Tetragonal Al2SbBi from first principles

This crystal was built from In2SbBi (P4mm; itself made from InBi by substitution) by replacing In by Al.

How was it computed?
Structure relaxed by PBE+D3(BJ) in the program VASP.

Computing times, on virtual CPUs of a shared server
Method | k-points | One run
PBE+D3(BJ) (VASP) | 7×7×7 | not given
r2SCAN+D3(BJ) (GPAW) | 7×7×7 | 1.8 min on 2 CPUs
One run is the wall time to compute the 4-atom cell from scratch, at fixed geometry with those k-points, plus any analysis of its bands, orbitals and charges, which differs between methods.

The cell's proportions changed by 39% as it relaxed. The density of states is a broadened average over interpolated bands, and can be 20% or more from the value at the Fermi level itself. PBE+D3(BJ): This metal's shear constants change too much with the k-mesh or smearing to give. The Fermi velocity is from interpolated bands, which at times puts it 10 to 20% too low.

What does the calculation predict?
Property | PBE+D3(BJ)
Formation energy (eV/atom) | 0.087
Volume per atom (Å³) | 26.59
Bulk modulus (GPa) | 31
Density of states at E_F (states/eV per atom) | 0.19
Mean Fermi velocity (10⁵ m/s) | 4.5

It has no band gap in PBE+D3(BJ), and the states at the Fermi level are mainly Bi p, Sb p and Al s. With 10×10×10 k-points in place of 7×7×7, PBE+D3(BJ) gives a mean Fermi velocity of 5.0 × 10⁵ m/s.

What is known of its stability?
At 0 K, PBE+D3(BJ) finds no imaginary vibration at the zone centre. In PBE+D3(BJ) it is unstable against its elements.

Where are the atoms?
data_Al2SbBi
_symmetry_space_group_name_H-M 'P4mm'
_symmetry_Int_Tables_number 99
_cell_length_a 4.262
_cell_length_b 4.262
_cell_length_c 5.857
_cell_angle_alpha 90
_cell_angle_beta 90
_cell_angle_gamma 90
loop_
_atom_site_label
_atom_site_fract_x
_atom_site_fract_y
_atom_site_fract_z
Al1 0 0.5 0.0045
Sb1 0.5 0.5 0.3098
Bi1 0 0 0.6811